Computed properties of Ce2Li3Ag (R-3m)

This crystal was derived from LaAg2 (Fd-3m; itself made from Mg2La by substitution) by replacing 75% of the Ag by Li in an ordered pattern, then replacing La by Ce.

PBEsol: plane-wave DFT (VASP), gave the structure
MACE-MPA-0: machine-learned potential, relaxed for itself

Computing times, on virtual CPUs of a shared server
Method | k-points | One run
PBEsol (VASP) | 8×8×8 | 1.9 min on 8 CPUs
MACE-MPA-0 | n/a | under 1 s on 1 CPU
One run is the wall time to compute the 6-atom cell from scratch, at fixed geometry with those k-points, plus any analysis of its bands, orbitals and charges, which differs between methods.

A machine-learned potential finds that this structure, once disturbed, distorts and gains at least 8 meV per atom. The density of states is a broadened average over interpolated bands, and can be 20% or more from the value at the Fermi level itself. PBEsol: Without U the 4f levels lie too near the Fermi level. Bulk Ce2Li3Ag was computed with parallel spins. At its relaxed geometry under PBEsol, one antiparallel start ends within 15 meV per magnetic atom, so the true order is left open.

The crystal is trigonal (R-3m). Its primitive cell in POSCAR format:
Ce2Li3Ag
1.0
-0.363 4.1465 4.1465
3.7835 0 3.7835
3.7835 3.7835 0
Li Ag Ce
3 1 2
Direct
0.125 0.125 0.625
0.125 0.625 0.125
0.125 0.125 0.125
0.625 0.125 0.125
0.7205 0.7598 0.7598
0.5295 0.4902 0.4902

At 0 K, MACE-MPA-0 finds it unstable, with imaginary vibration at the zone centre (down to 36i cm⁻¹). In PBEsol it is unstable against its elements.

Formation energy (eV/atom): PBEsol gives 0.157, MACE-MPA-0 gives 0.091
Spin moment per atom (μB): PBEsol gives 0.36
Volume per atom (Å³): PBEsol gives 20.65, MACE-MPA-0 gives 22.27
Density of states at E_F (states/eV per atom): PBEsol gives 2.55

It has no band gap in PBEsol, and the states at the Fermi level are mainly Ce f. PBEsol in the program GPAW has no result, as it didn't converge within the allowed steps. MS2 in the program GPAW has no result, as it didn't converge within the allowed steps.